Relaxed structures: Fe2Pd3Ni3

In Fe2Pd3Ni3, every Fe atom was replaced by Mn, Co or Pt. Each began in the structure of Fe2Pd3Ni3, and the atoms and the lattice relaxed within its symmetry.

Fe2Pd3Ni3 (Pmmm), spin-polarized, relaxed in GAM (VASP):
{"group": "Pmmm", "cell": {"a": 3.726, "b": 3.807, "c": 7.563}, "sites": [["Fe", "2q", 0, 0, 0.2392], ["Ni", "1b", 0.5, 0, 0], ["Ni", "1e", 0, 0.5, 0], ["Ni", "1g", 0, 0.5, 0.5], ["Pd", "1d", 0.5, 0, 0.5], ["Pd", "2t", 0.5, 0.5, 0.2407]]}

Fe2Pd3Ni3 (Pmmm), spin-polarized, relaxed in HSE06 (our DFT code) (doubtful: it relaxed to a cell whose proportions differ from the given one's by over 8%):
{"group": "Pmmm", "cell": {"a": 3.559, "b": 3.811, "c": 7.877}, "sites": [["Fe", "2q", 0, 0, 0.2421], ["Ni", "1b", 0.5, 0, 0], ["Ni", "1e", 0, 0.5, 0], ["Ni", "1g", 0, 0.5, 0.5], ["Pd", "1d", 0.5, 0, 0.5], ["Pd", "2t", 0.5, 0.5, 0.2442]]}

Fe2Pd3Ni3 (Pmmm), spin-polarized, relaxed in HISS (our DFT code) (doubtful: it relaxed to a cell whose proportions differ from the given one's by over 8%):
{"group": "Pmmm", "cell": {"a": 3.519, "b": 3.884, "c": 8.04}, "sites": [["Fe", "2q", 0, 0, 0.2437], ["Ni", "1b", 0.5, 0, 0], ["Ni", "1e", 0, 0.5, 0], ["Ni", "1g", 0, 0.5, 0.5], ["Pd", "1d", 0.5, 0, 0.5], ["Pd", "2t", 0.5, 0.5, 0.2462]]}

Mn2Pd3Ni3 (Pmmm), spin-polarized, relaxed in GAM (VASP):
{"group": "Pmmm", "cell": {"a": 3.768, "b": 3.875, "c": 7.7}, "sites": [["Mn", "2q", 0, 0, 0.2404], ["Ni", "1b", 0.5, 0, 0], ["Ni", "1e", 0, 0.5, 0], ["Ni", "1g", 0, 0.5, 0.5], ["Pd", "1d", 0.5, 0, 0.5], ["Pd", "2t", 0.5, 0.5, 0.2405]]}

Mn2Pd3Ni3 (Pmmm), spin-polarized, relaxed in r2SCAN (our DFT code):
{"group": "Pmmm", "cell": {"a": 3.696, "b": 3.772, "c": 7.52}, "sites": [["Mn", "2q", 0, 0, 0.24], ["Ni", "1b", 0.5, 0, 0], ["Ni", "1e", 0, 0.5, 0], ["Ni", "1g", 0, 0.5, 0.5], ["Pd", "1d", 0.5, 0, 0.5], ["Pd", "2t", 0.5, 0.5, 0.2409]]}

Mn2Pd3Ni3 (Pmmm), spin-polarized, relaxed in HISS (our DFT code) (doubtful):
{"group": "Pmmm", "cell": {"a": 3.592, "b": 3.91, "c": 8.072}, "sites": [["Mn", "2q", 0, 0, 0.2426], ["Ni", "1b", 0.5, 0, 0], ["Ni", "1e", 0, 0.5, 0], ["Ni", "1g", 0, 0.5, 0.5], ["Pd", "1d", 0.5, 0, 0.5], ["Pd", "2t", 0.5, 0.5, 0.2475]]}

Co2Pd3Ni3 (Pmmm), spin-polarized, relaxed in GAM (VASP):
{"group": "Pmmm", "cell": {"a": 3.687, "b": 3.784, "c": 7.517}, "sites": [["Co", "2q", 0, 0, 0.2392], ["Ni", "1b", 0.5, 0, 0], ["Ni", "1e", 0, 0.5, 0], ["Ni", "1g", 0, 0.5, 0.5], ["Pd", "1d", 0.5, 0, 0.5], ["Pd", "2t", 0.5, 0.5, 0.24]]}

Co2Pd3Ni3 (Pmmm), spin-polarized, relaxed in r2SCAN (our DFT code):
{"group": "Pmmm", "cell": {"a": 3.631, "b": 3.719, "c": 7.422}, "sites": [["Co", "2q", 0, 0, 0.2398], ["Ni", "1b", 0.5, 0, 0], ["Ni", "1e", 0, 0.5, 0], ["Ni", "1g", 0, 0.5, 0.5], ["Pd", "1d", 0.5, 0, 0.5], ["Pd", "2t", 0.5, 0.5, 0.2389]]}

Pt2Pd3Ni3 (Pmmm), spin-polarized, relaxed in GAM (VASP) (doubtful):
{"group": "Pmmm", "cell": {"a": 3.896, "b": 3.922, "c": 7.464}, "sites": [["Ni", "1b", 0.5, 0, 0], ["Ni", "1d", 0.5, 0, 0.5], ["Ni", "1e", 0, 0.5, 0], ["Pd", "1g", 0, 0.5, 0.5], ["Pd", "2t", 0.5, 0.5, 0.238], ["Pt", "2q", 0, 0, 0.2372]]}

Pt2Pd3Ni3 (Pmmm), spin-polarized, relaxed in r2SCAN (our DFT code) (doubtful):
{"group": "Pmmm", "cell": {"a": 3.822, "b": 3.857, "c": 7.356}, "sites": [["Ni", "1b", 0.5, 0, 0], ["Ni", "1d", 0.5, 0, 0.5], ["Ni", "1e", 0, 0.5, 0], ["Pd", "1g", 0, 0.5, 0.5], ["Pd", "2t", 0.5, 0.5, 0.2357], ["Pt", "2q", 0, 0, 0.2377]]}

Pt2Pd3Ni3 (Pmmm), spin-polarized, relaxed in HSE06 (our DFT code) (doubtful):
{"group": "Pmmm", "cell": {"a": 3.795, "b": 3.905, "c": 7.55}, "sites": [["Ni", "1b", 0.5, 0, 0], ["Ni", "1e", 0, 0.5, 0], ["Ni", "1g", 0, 0.5, 0.5], ["Pd", "1d", 0.5, 0, 0.5], ["Pd", "2t", 0.5, 0.5, 0.2412], ["Pt", "2q", 0, 0, 0.2354]]}

Pt2Pd3Ni3 (Pmmm), held on the lattice of Fe2Pd3Ni3, spin-polarized, relaxed in PBEsol (our DFT code):
{"group": "Pmmm", "cell": {"a": 3.637, "b": 3.709, "c": 7.342}, "sites": [["Ni", "1b", 0.5, 0, 0], ["Ni", "1e", 0, 0.5, 0], ["Ni", "1g", 0, 0.5, 0.5], ["Pd", "1d", 0.5, 0, 0.5], ["Pd", "2t", 0.5, 0.5, 0.2404], ["Pt", "2q", 0, 0, 0.2387]]}

Pt2Pd3Ni3 (Pmmm), held on the lattice of Fe2Pd3Ni3, spin-polarized, relaxed in GAM (VASP) (doubtful):
{"group": "Pmmm", "cell": {"a": 3.726, "b": 3.807, "c": 7.562}, "sites": [["Ni", "1b", 0.5, 0, 0], ["Ni", "1e", 0, 0.5, 0], ["Ni", "1g", 0, 0.5, 0.5], ["Pd", "1d", 0.5, 0, 0.5], ["Pd", "2t", 0.5, 0.5, 0.24], ["Pt", "2q", 0, 0, 0.2375]]}

Pt2Pd3Ni3 (Pmmm), held on the lattice of Fe2Pd3Ni3, spin-polarized, relaxed in r2SCAN (our DFT code) (doubtful):
{"group": "Pmmm", "cell": {"a": 3.656, "b": 3.74, "c": 7.424}, "sites": [["Ni", "1b", 0.5, 0, 0], ["Ni", "1e", 0, 0.5, 0], ["Ni", "1g", 0, 0.5, 0.5], ["Pd", "1d", 0.5, 0, 0.5], ["Pd", "2t", 0.5, 0.5, 0.2377], ["Pt", "2q", 0, 0, 0.2381]]}
